Relaxed structures: MgVO3

In MgVO3, one Mg atom in 6 was replaced by P, Ru or Pd. All runs used one cell of 30 atoms, in which the atoms and the lattice relaxed.

MgVO3 (started in Cmcm), spin-polarized, relaxed in r2SCAN0:
{"group": "C2/c", "cell": {"a": 5.234, "b": 10.013, "c": 5.196, "beta": 90.01}, "sites": [["Mg", "4e", 0, 0.0742, 0.75], ["O", "4e", 0, 0.2672, 0.75], ["O", "8f", 0.2373, 0.5, 0.5], ["V", "4e", 0, 0.4298, 0.75]]}

P substituting for Mg in MgVO3 (Cmcm), 1 in 6, spin-polarized, relaxed in r2SCAN:
30
Lattice="-5.2568 0.1742 -5.2486 -2.6511 -5.1959 5.4373 -2.6215 4.7987 5.0768" pbc="T T T"
O -3.913 0.087 -3.823
Mg -5.235 0.797 -2.491
O -3.861 -0.094 -1.176
O -6.598 -0.02 -1.178
O -1.362 -0.019 -1.203
Mg -7.894 4.222 -0.063
Mg -5.245 -0.812 0.076
V -7.899 0.679 0.12
V -2.602 0.696 0.073
O -5.282 -2.699 0.325
O -1.46 -0.031 1.434
O -5.299 2.399 1.396
O -6.488 0.144 1.543
O -4.018 0.17 1.522
P -5.262 1.096 2.261
V -5.224 4.063 2.5
O -7.903 -2.465 2.693
O -2.632 -2.434 2.653
V -7.879 -0.821 2.805
V -2.653 -0.799 2.771
O -9.186 -0.199 4.064
O -3.779 -0.352 4.176
O -6.754 -0.34 4.191
O -2.805 2.127 5.191
O -5.176 -2.872 5.43
Mg -5.262 -0.919 5.354
V -7.923 0.434 5.437
O -6.637 -0.255 6.718
O -3.801 -0.203 6.721
Mg -5.275 0.431 8.019

P substituting for Mg in MgVO3 (Cmcm), 1 in 6, spin-polarized, relaxed in PBEsol:
30
Lattice="-5.243 0.1491 -5.2303 -2.6529 -5.1887 5.4025 -2.6139 4.8271 5.0823" pbc="T T T"
Mg -5.216 0.796 -2.48
O -3.842 -0.108 -1.174
O -6.582 -0.046 -1.173
O -1.361 -0.019 -1.203
Mg -7.873 4.205 -0.044
Mg -5.227 -0.828 0.093
V -7.877 0.659 0.115
V -2.598 0.691 0.076
O -5.277 -2.723 0.326
O -6.513 4.879 1.271
O -1.45 -0.013 1.431
O -6.483 0.141 1.545
O -3.998 0.18 1.518
O -5.314 2.42 1.453
P -5.253 1.095 2.302
V -5.208 4.081 2.526
O -2.638 -2.418 2.616
O -7.885 -2.449 2.7
V -7.862 -0.802 2.795
V -2.644 -0.782 2.753
O -9.162 -0.185 4.055
O -6.741 -0.305 4.172
O -3.768 -0.344 4.153
O -2.791 2.133 5.147
Mg -5.252 -0.913 5.335
O -5.191 -2.867 5.387
V -7.911 0.439 5.427
O -6.637 -0.251 6.7
O -3.799 -0.174 6.696
Mg -5.272 0.474 7.994

P substituting for Mg in MgVO3 (Cmcm), 1 in 6, spin-polarized, relaxed in HSE06:
30
Lattice="-5.2748 0.1723 -5.2591 -2.6461 -5.1873 5.4325 -2.6166 4.7934 5.0747" pbc="T T T"
O -3.929 0.095 -3.843
Mg -5.254 0.798 -2.515
O -3.868 -0.081 -1.189
O -6.611 -0.016 -1.197
O -1.367 -0.021 -1.202
Mg -7.907 4.216 -0.08
Mg -5.253 -0.815 0.049
V -7.903 0.676 0.109
V -2.61 0.692 0.063
O -5.283 -2.706 0.285
O -1.472 -0.03 1.427
O -6.493 0.134 1.524
O -4.026 0.16 1.509
O -5.301 2.391 1.456
P -5.268 1.059 2.269
V -5.227 4.083 2.483
O -7.927 -2.45 2.682
O -2.629 -2.412 2.666
V -7.894 -0.822 2.794
V -2.65 -0.792 2.773
O -9.195 -0.19 4.043
O -6.771 -0.363 4.186
O -3.767 -0.343 4.182
O -2.779 2.115 5.206
Mg -5.262 -0.916 5.34
O -5.18 -2.881 5.419
V -7.929 0.435 5.414
O -6.635 -0.23 6.704
O -3.787 -0.203 6.717
Mg -5.267 0.437 8.007

P substituting for Mg in MgVO3 (Cmcm), 1 in 6, spin-polarized, relaxed in r2SCAN0:
30
Lattice="-5.2389 0.1886 -5.2254 -2.6353 -5.1688 5.4217 -2.6127 4.7537 5.0397" pbc="T T T"
O -3.899 0.112 -3.81
Mg -5.221 0.799 -2.485
O -3.851 -0.084 -1.171
O -6.576 -0.003 -1.176
O -1.359 -0.017 -1.195
Mg -7.867 4.206 -0.078
Mg -5.229 -0.805 0.06
V -7.866 0.684 0.122
V -2.597 0.69 0.069
O -5.254 -2.681 0.316
O -1.464 -0.038 1.425
O -5.266 2.373 1.39
O -6.458 0.14 1.531
O -4.009 0.162 1.514
P -5.241 1.074 2.241
V -5.207 4.039 2.462
O -7.885 -2.446 2.672
O -2.616 -2.413 2.655
V -7.852 -0.822 2.79
V -2.642 -0.799 2.762
O -9.149 -0.199 4.039
O -6.73 -0.36 4.171
O -3.76 -0.35 4.163
O -2.783 2.1 5.188
Mg -5.239 -0.918 5.324
O -5.151 -2.87 5.417
V -7.887 0.424 5.402
O -6.603 -0.248 6.678
O -3.777 -0.216 6.69
Mg -5.25 0.411 7.978

Ru substituting for Mg in MgVO3 (Cmcm), 1 in 6, spin-polarized, relaxed in r2SCAN:
30
Lattice="-5.2728 0 -5.3357 -2.629 -4.9586 5.3284 -2.629 4.9586 5.3284" pbc="T T T"
Mg -5.248 0.755 -2.633
O -1.376 -0.058 -1.271
O -3.882 -0.017 -1.313
O -6.673 0.082 -1.331
Mg -5.281 -0.705 -0.052
V -2.616 0.7 -0.008
V -7.902 0.75 0.061
O -7.902 2.383 0.061
Mg -7.902 4.294 0.061
O -5.318 -2.616 0.16
O -6.679 -0.029 1.29
O -3.857 -0.009 1.273
O -1.401 0.067 1.394
O -6.526 4.901 1.4
O -7.862 -2.241 2.738
O -2.668 -2.241 2.719
V -2.693 -0.604 2.707
Ru -5.265 0.241 2.729
O -5.265 2.499 2.729
V -5.265 4.141 2.729
V -7.838 -0.604 2.751
O -9.13 0.067 4.063
O -6.674 -0.009 4.184
O -3.852 -0.029 4.168
O -5.213 -2.616 5.298
Mg -5.249 -0.705 5.509
V -7.915 0.7 5.465
O -6.648 -0.017 6.771
O -3.857 0.082 6.788
Mg -5.283 0.755 8.091

Ru substituting for Mg in MgVO3 (Cmcm), 1 in 6, spin-polarized, relaxed in PBEsol:
30
Lattice="-5.2328 0 -5.3415 -2.6094 -4.9498 5.3345 -2.6094 4.9498 5.3345" pbc="T T T"
Mg -5.21 0.769 -2.638
O -3.851 -0.05 -1.324
O -6.645 0.085 -1.344
Mg -5.254 -0.72 -0.064
V -2.599 0.685 -0.024
V -7.842 0.75 0.061
O -7.842 2.381 0.061
Mg -7.842 4.289 0.061
O -5.291 -2.624 0.204
O -6.609 -0.009 1.283
O -3.852 0.022 1.258
O -1.412 0.081 1.396
O -6.474 4.864 1.41
O -2.712 -2.212 2.71
V -2.731 -0.57 2.703
Ru -5.226 0.25 2.732
O -5.226 2.442 2.732
V -5.226 4.096 2.732
O -7.739 -2.212 2.754
V -7.72 -0.57 2.761
O -9.039 0.081 4.068
O -3.978 4.864 4.054
O -6.599 0.022 4.206
O -3.842 -0.009 4.181
O -5.161 -2.624 5.26
Mg -5.198 -0.72 5.528
V -7.852 0.685 5.488
O -6.601 -0.05 6.788
O -3.806 0.085 6.808
Mg -5.242 0.769 8.102

Ru substituting for Mg in MgVO3 (Cmcm), 1 in 6, spin-polarized, relaxed in HSE06:
30
Lattice="-5.3454 0 -5.2868 -2.6582 -4.944 5.2726 -2.6582 4.944 5.2726" pbc="T T T"
Mg -5.301 0.732 -2.586
O -1.407 -0.067 -1.27
O -6.72 0.049 -1.279
O -3.911 -0.034 -1.275
Mg -5.328 -0.683 0.019
V -2.631 0.7 0
V -8.004 0.725 0.053
O -8.004 2.347 0.053
Mg -8.004 4.265 0.053
O -5.378 -2.613 0.189
O -6.804 -0.015 1.336
O -3.853 0.017 1.318
O -1.377 0.075 1.368
O -6.597 4.877 1.391
O -8.029 -2.262 2.722
O -2.633 -2.262 2.672
V -8.044 -0.635 2.713
V -2.618 -0.635 2.681
Ru -5.331 0.447 2.697
O -5.331 2.496 2.697
V -5.331 4.135 2.697
O -9.285 0.075 4.025
O -6.809 0.017 4.075
O -3.857 -0.015 4.058
O -5.284 -2.613 5.204
Mg -5.334 -0.683 5.374
V -8.03 0.7 5.394
O -6.751 -0.034 6.669
O -3.941 0.049 6.672
Mg -5.36 0.732 7.98

Pd substituting for Mg in MgVO3 (Cmcm), 1 in 6, spin-polarized, relaxed in r2SCAN:
30
Lattice="-5.2977 0 -5.1658 -2.6586 -5.1427 5.1757 -2.6586 5.1427 5.1757" pbc="T T T"
Mg -5.364 0.798 -2.511
O -6.662 -0.016 -1.221
O -3.924 0.141 -1.226
O -5.267 -2.783 -0.14
Mg -5.299 -0.817 0.105
V -7.956 0.646 0.076
V -2.644 0.715 0.137
O -7.956 2.317 0.076
Mg -7.956 4.289 0.076
O -6.781 -0.212 1.343
O -3.8 -0.243 1.31
O -6.584 -5.031 1.354
O -1.355 -0.053 1.365
O -8.094 -2.43 2.624
V -8.003 -0.79 2.647
O -2.521 -2.43 2.694
V -2.612 -0.79 2.671
Pd -5.307 1.165 2.659
O -5.307 3.14 2.659
V -5.307 4.744 2.659
O -4.031 -5.031 3.964
O -6.815 -0.243 4.008
O -3.834 -0.212 3.975
O -9.26 -0.053 3.953
Mg -5.316 -0.817 5.213
V -7.971 0.715 5.181
O -5.348 -2.783 5.458
O -3.953 -0.016 6.539
O -6.691 0.141 6.544
Mg -5.251 0.798 7.829

Pd substituting for Mg in MgVO3 (Cmcm), 1 in 6, spin-polarized, relaxed in PBEsol:
30
Lattice="-5.3331 0 -5.1662 -2.6632 -5.1035 5.1626 -2.6632 5.1035 5.1626" pbc="T T T"
Mg -5.374 0.8 -2.523
O -6.699 -0.002 -1.228
O -3.957 0.143 -1.21
O -5.324 -2.773 -0.089
Mg -5.302 -0.8 0.098
V -7.996 0.604 0.063
V -2.646 0.685 0.1
O -7.996 2.271 0.063
Mg -7.996 4.247 0.063
O -6.636 -5.011 1.321
O -6.818 -0.211 1.302
O -3.795 -0.235 1.303
O -1.373 -0.038 1.37
O -8.138 -2.378 2.605
V -8.032 -0.742 2.618
Pd -5.33 1.148 2.646
O -5.33 3.071 2.646
V -5.33 4.681 2.646
O -2.522 -2.378 2.686
V -2.628 -0.742 2.674
O -9.286 -0.038 3.921
O -4.023 -5.011 3.97
O -6.865 -0.235 3.989
O -3.842 -0.211 3.989
Mg -5.358 -0.8 5.193
V -8.013 0.685 5.191
O -5.335 -2.773 5.381
O -3.96 -0.002 6.519
O -6.702 0.143 6.502
Mg -5.285 0.8 7.814
